Orthorhombic TiNb5Ga2C2 from first principles

TiNb5Ga2C2 was built from Ti3GaC (Cmcm) by replacing 83.3% of the Ti by Zr in an ordered pattern, then replacing Zr by Nb.

r2SCAN: meta-GGA DFT, gave the structure
HSE06: hybrid DFT, relaxed for itself
PBEsol: plane-wave DFT, relaxed for itself

Computing times, on virtual CPUs of a shared AMD EPYC server
Method | k-points | One run
r2SCAN | 9×9×4 | 1.8 min on 1 CPU
PBEsol | 9×9×4 | 63 s on 1 CPU
HSE06 | 9×9×4 | 72 s on 8 CPUs
PBEsol+DMFT (w2dynamics) | 12×12×4 | not given
One run is the wall time to compute the 10-atom cell from scratch, at fixed geometry with those k-points, plus any analysis of its bands, orbitals and charges, which differs between methods. DMFT's k-points and times are for primitive cells, which can have fewer atoms, and one run covers its bands and all the iterations of its loop.

The formation energy's elemental references include diamond-cubic C. HSE06 tends to make a metal's bands too wide and its moments too large, so a GGA is often nearer to measurement. The density of states is a broadened average over interpolated bands, and can be 20% or more from the value at the Fermi level itself.

data_TiNb5Ga2C2
_symmetry_space_group_name_H-M 'Amm2'
_symmetry_Int_Tables_number 38
_cell_length_a 8.384
_cell_length_b 3.255
_cell_length_c 10.796
_cell_angle_alpha 90
_cell_angle_beta 90
_cell_angle_gamma 90
loop_
_atom_site_label
_atom_site_fract_x
_atom_site_fract_y
_atom_site_fract_z
C1 0.2534 0 0.001
Ti1 0.5 0 0.0498
Nb1 0 0 0.9495
Nb2 0.3021 0 0.3698
Nb3 0.1985 0 0.6308
Ga1 0.5 0 0.7411
Ga2 0 0 0.2565

At 0 K, PBEsol finds no imaginary vibration at the zone centre.

Property | Method and value
Formation energy (eV/atom) | r2SCAN gives −0.641, HSE06 gives −0.668, PBEsol gives −0.597
Volume per atom (Å³) | r2SCAN gives 14.73, HSE06 gives 14.56, PBEsol gives 14.45
Bulk modulus (GPa) | r2SCAN gives 199, PBEsol gives 201
Density of states at E_F (states/eV per atom) | r2SCAN gives 0.45, HSE06 gives 0.36, PBEsol gives 0.48
Shear modulus (GPa) | r2SCAN gives 104, PBEsol gives 102
Debye temperature from elasticity (K) | r2SCAN gives 500, PBEsol gives 493

It has no band gap in r2SCAN, and the states at the Fermi level are mainly Nb d. It has none in HSE06 either. Dynamical mean-field theory (PBEsol+DMFT in w2dynamics; U = 3 eV and J = 0.48 eV on Nb d; U = 3.7 eV and J = 0.57 eV on Ti d) describes the paramagnet at 600 K. Such results depend on U and J. The paramagnet is a Fermi liquid. It has a mass enhancement of 1.1 and no large unscreened d moment.